Relaxed structures: CdO

The crystal structure of CdO was changed from zinc blende to P63/mmc, rocksalt or P42/mnm. The composition was held, and the atoms and the lattice relaxed within each structure's symmetry.

CdO (F-43m), relaxed in PBE+D3(BJ) (Quantum ESPRESSO):
{"group": "F-43m", "cell": {"a": 5.109}, "sites": [["Cd", "4a", 0, 0, 0], ["O", "4c", 0.25, 0.25, 0.25]]}

CdO (P63/mmc), unstable to distortion according to a learned potential, relaxed in PBE+D3(BJ) (Quantum ESPRESSO):
{"group": "P6_3/mmc", "cell": {"a": 3.665, "c": 6.318}, "sites": [["Cd", "2b", 0, 0, 0.25], ["O", "2c", "1/3", "2/3", 0.25]]}

CdO (Fm-3m), relaxed in PBE+D3(BJ) (Quantum ESPRESSO):
{"group": "Fm-3m", "cell": {"a": 4.738}, "sites": [["Cd", "4a", 0, 0, 0], ["O", "4b", 0, 0, 0.5]]}

CdO (P42/mnm), relaxed in PBE+D3(BJ) (Quantum ESPRESSO):
{"group": "P4_2/mnm", "cell": {"a": 6.136, "c": 3.688}, "sites": [["Cd", "4g", 0.1875, 0.1875, 0.5], ["O", "4f", 0.1788, 0.8212, 0.5]]}
